Relaxed structures: PVO4

One point defect at a time was put into PVO4: P vacancy; V vacancy; P-on-V antisite. The perfect cell has 36 atoms. Its lattice was held, and the atoms relaxed.

PVO4 (Cmcm), spin-polarized, not the ground state, relaxed in r2SCAN:
{"group": "Cmcm", "cell": {"a": 5.226, "b": 7.79, "c": 6.342}, "sites": [["O", "8f", 0, 0.2437, 0.0495], ["O", "8g", 0.2446, 0.4658, 0.25], ["P", "4c", 0, 0.3504, 0.25], ["V", "4a", 0, 0, 0]]}

A neutral P vacancy in PVO4 (Cmcm), 36-atom cell, spin-polarized, not the ground state, relaxed in r2SCAN:
{"group": "C2", "cell": {"a": 13.718, "b": 7.79, "c": 8.218, "beta": 118.11}, "sites": [["O", "4c", 0.0645, 0.6519, 0.4322], ["O", "4c", 0.0737, 0.6961, 0.9281], ["O", "4c", 0.082, 0.3806, 0.6676], ["O", "4c", 0.0821, 0.8812, 0.6604], ["O", "4c", 0.0841, 0.9526, 0.1693], ["O", "4c", 0.0973, 0.1579, 0.8996], ["O", "4c", 0.1015, 0.4404, 0.1909], ["O", "4c", 0.1021, 0.1782, 0.4013], ["O", "4c", 0.2311, 0.1617, 0.7686], ["O", "4c", 0.2355, 0.1745, 0.2679], ["O", "4c", 0.2427, 0.3878, 0.9964], ["O", "4c", 0.2461, 0.9501, 0.4925], ["P", "2b", 0, 0.7679, 0.5], ["P", "4c", 0.1628, 0.2651, 0.8353], ["P", "4c", 0.1665, 0.0677, 0.3295], ["V", "4c", 0.0829, 0.8961, 0.9161], ["V", "4c", 0.0853, 0.4163, 0.4179], ["V", "4c", 0.2304, 0.4242, 0.2329]]}

A neutral P vacancy in PVO4 (Cmcm), 36-atom cell, spin-polarized, not the ground state, relaxed in PBEsol:
{"group": "C2", "cell": {"a": 13.594, "b": 7.809, "c": 8.156, "beta": 117.83}, "sites": [["O", "4c", 0.0651, 0.655, 0.4288], ["O", "4c", 0.0732, 0.6974, 0.9291], ["O", "4c", 0.0822, 0.3824, 0.6681], ["O", "4c", 0.0832, 0.8832, 0.6613], ["O", "4c", 0.0833, 0.9531, 0.1665], ["O", "4c", 0.0971, 0.1574, 0.9012], ["O", "4c", 0.101, 0.1762, 0.4037], ["O", "4c", 0.1049, 0.4379, 0.2029], ["O", "4c", 0.2331, 0.1606, 0.7687], ["O", "4c", 0.2372, 0.1747, 0.2674], ["O", "4c", 0.2445, 0.3878, 0.9972], ["O", "4c", 0.2462, 0.9485, 0.4917], ["P", "2b", 0, 0.7666, 0.5], ["P", "4c", 0.163, 0.2647, 0.8346], ["P", "4c", 0.1665, 0.0685, 0.3299], ["V", "4c", 0.0822, 0.4168, 0.4083], ["V", "4c", 0.0826, 0.8971, 0.916], ["V", "4c", 0.2369, 0.4218, 0.2366]]}

A neutral V vacancy in PVO4 (Cmcm), 36-atom cell, spin-polarized, not the ground state, relaxed in r2SCAN:
{"group": "P-1", "cell": {"a": 7.79, "b": 7.888, "c": 8.218, "alpha": 114.19, "beta": 90.0, "gamma": 119.59}, "sites": [["O", "2i", 0.035, 0.5149, 0.745], ["O", "2i", 0.0533, 0.1264, 0.6845], ["O", "2i", 0.0947, 0.1479, 0.1938], ["O", "2i", 0.1196, 0.8247, 0.5793], ["O", "2i", 0.2062, 0.8524, 0.0756], ["O", "2i", 0.2125, 0.5152, 0.9959], ["O", "2i", 0.2517, 0.5474, 0.4952], ["O", "2i", 0.2791, 0.13, 0.9102], ["O", "2i", 0.3754, 0.164, 0.4052], ["O", "2i", 0.3952, 0.7991, 0.3535], ["O", "2i", 0.4113, 0.7829, 0.8601], ["O", "2i", 0.4676, 0.4973, 0.2809], ["P", "2i", 0.092, 0.9903, 0.7485], ["P", "2i", 0.219, 0.6586, 0.9228], ["P", "2i", 0.436, 0.6687, 0.424], ["V", "1g", 0, 0.5, 0.5], ["V", "2i", 0.1651, 0.8241, 0.318], ["V", "2i", 0.3405, 0.1794, 0.1567]]}

A neutral V vacancy in PVO4 (Cmcm), 36-atom cell, spin-polarized, not the ground state, relaxed in PBEsol:
{"group": "P-1", "cell": {"a": 7.809, "b": 7.839, "c": 8.156, "alpha": 113.88, "beta": 90.0, "gamma": 119.88}, "sites": [["O", "2i", 0.0317, 0.5079, 0.7453], ["O", "2i", 0.0494, 0.1278, 0.6836], ["O", "2i", 0.0949, 0.1515, 0.194], ["O", "2i", 0.1214, 0.8277, 0.5765], ["O", "2i", 0.2059, 0.8505, 0.0803], ["O", "2i", 0.2143, 0.5098, 0.9985], ["O", "2i", 0.2533, 0.5451, 0.498], ["O", "2i", 0.2806, 0.1316, 0.9096], ["O", "2i", 0.3733, 0.1598, 0.4057], ["O", "2i", 0.3898, 0.8002, 0.3537], ["O", "2i", 0.409, 0.7838, 0.8602], ["O", "2i", 0.469, 0.4988, 0.279], ["P", "2i", 0.0908, 0.9899, 0.7484], ["P", "2i", 0.2193, 0.6545, 0.9244], ["P", "2i", 0.4339, 0.6676, 0.4239], ["V", "1g", 0, 0.5, 0.5], ["V", "2i", 0.1656, 0.826, 0.3194], ["V", "2i", 0.3414, 0.1795, 0.1561]]}

A neutral P-on-V antisite in PVO4 (Cmcm), 36-atom cell, spin-polarized, not the ground state, relaxed in r2SCAN:
36
Lattice="0 -7.7902 0 -2.6131 3.8951 -6.3416 5.2261 0 -6.3416" pbc="T T T"
O 2.618 2.044 -12.199
P 2.624 1.066 -11.029
O 2.677 1.567 -9.638
P 2.855 -3.728 -9.465
V 0.071 0.038 -9.547
O 2.731 -2.091 -9.16
O 0.037 1.947 -9.156
O 3.984 -4.036 -8.105
O 1.339 -0.356 -7.963
P 2.643 -1.17 -7.884
O 3.901 -0.285 -7.939
P -0.051 2.756 -7.867
O 1.121 -4.062 -7.682
O 2.627 -1.981 -6.622
O -0.101 1.841 -6.643
V -0.026 -0.028 -6.366
V 2.545 -3.891 -6.342
V 5.168 -0.002 -6.328
O 2.485 -5.756 -6.115
O -0.061 -1.96 -6.004
O 3.791 -7.495 -5.008
O -1.334 0.131 -4.864
P 2.559 -6.601 -4.849
O 3.923 -3.699 -4.85
O 1.281 0.29 -4.769
O 1.276 -3.621 -4.709
P 0.053 -2.68 -4.689
O -1.29 -3.567 -4.526
O 2.664 -5.771 -3.575
O 0.074 -1.838 -3.441
V -0.043 0.059 -3.204
O 0.043 -5.824 -2.976
P 0.036 -5.037 -1.69
O 1.3 -4.145 -1.644
O 1.248 -0.277 -1.556
O -0.085 -5.846 -0.43

A neutral P-on-V antisite in PVO4 (Cmcm), 36-atom cell, spin-polarized, not the ground state, relaxed in PBEsol:
36
Lattice="0 -7.8094 0 -2.6026 3.9047 -6.2788 5.2051 0 -6.2788" pbc="T T T"
O 2.605 2.036 -12.147
P 2.617 1.122 -10.917
O 2.667 1.741 -9.561
P 2.752 -3.781 -9.359
V 0.039 0.023 -9.443
O 2.697 -2.102 -9.082
O 0.042 1.932 -9.091
O 3.931 -4.08 -7.971
O 1.328 -0.335 -7.885
O 3.898 -0.281 -7.864
P 2.63 -1.176 -7.81
P -0.032 2.748 -7.803
O 1.161 -4.081 -7.644
O -0.083 1.848 -6.565
O 2.616 -1.991 -6.537
V 2.562 -3.891 -6.267
V -0.033 -0.022 -6.295
V 5.172 -0.007 -6.268
O 2.494 -5.755 -6.064
O -0.041 -1.941 -5.98
O 3.786 -7.534 -4.938
P 2.558 -6.615 -4.798
O 3.909 -3.68 -4.754
O -1.314 0.173 -4.768
O 1.284 -3.638 -4.686
P 0.03 -2.703 -4.672
O 1.267 0.289 -4.739
O -1.295 -3.609 -4.568
O 2.646 -5.793 -3.514
O 0.05 -1.872 -3.405
V -0.01 0.032 -3.167
O 0.038 -5.865 -2.931
P 0.019 -5.071 -1.643
O 1.287 -4.157 -1.604
O 1.259 -0.275 -1.557
O -0.07 -5.878 -0.368
